Monoclinic HfTiCo3GeSi3 from first principles

HfTiCo3GeSi3 was derived from Ti2Co3GeSi3 (Amm2; itself made from TiCoSi by substitution) by replacing 50% of the Ti by Hf in an ordered pattern.

PBE: plane-wave DFT (GPAW), gave the structure
MACE-MPA-0: machine-learned potential, relaxed for itself
rSCAN: meta-GGA DFT (GPAW), at the PBE geometry

Computing times, on virtual CPUs of a shared server
Method | k-points | One run
PBE (GPAW) | 9×6×6 | 2.3 min on 6 CPUs
rSCAN (GPAW) | 9×6×6 | 5.9 min on 8 CPUs
MACE-MPA-0 | n/a | under 1 s on 1 CPU
One run is the wall time to compute the 9-atom cell from scratch, at fixed geometry with those k-points, plus any analysis of its bands, orbitals and charges, which differs between methods.

The density of states is a broadened average over interpolated bands, and can be 20% or more from the value at the Fermi level itself. The properties listed below are for a state with no moment on Co.

Property | PBE | MACE-MPA-0 | rSCAN
Formation energy (eV/atom) | −0.456 | −0.486 | n/a
Volume per atom (Å³) | 13.69 | 13.63 | n/a
Bulk modulus (GPa) | n/a | 161 | n/a
Density of states within 0.4 eV of E_F (states/eV per atom) | 0.68 | n/a | 0.62

It has no band gap in PBE.

At 0 K, MACE-MPA-0 finds it unstable, with imaginary vibration in a supercell of 72 atoms (down to 27i cm⁻¹).

data_HfTiCo3GeSi3
_symmetry_space_group_name_H-M 'Pm'
_symmetry_Int_Tables_number 6
_cell_length_a 5.971
_cell_length_b 3.906
_cell_length_c 6.008
_cell_angle_alpha 90
_cell_angle_beta 118.43
_cell_angle_gamma 90
loop_
_atom_site_label
_atom_site_fract_x
_atom_site_fract_y
_atom_site_fract_z
Si1 0.3066 0 0.6354
Si2 0.6543 0 0.3304
Si3 0.0456 0.5 0.0394
Hf1 0.5527 0.5 0.9912
Ti1 0.9903 0.5 0.5554
Co1 0.9717 0 0.2244
Co2 0.2246 0 0.9726
Co3 0.7524 0 0.7537
Ge1 0.5019 0.5 0.4974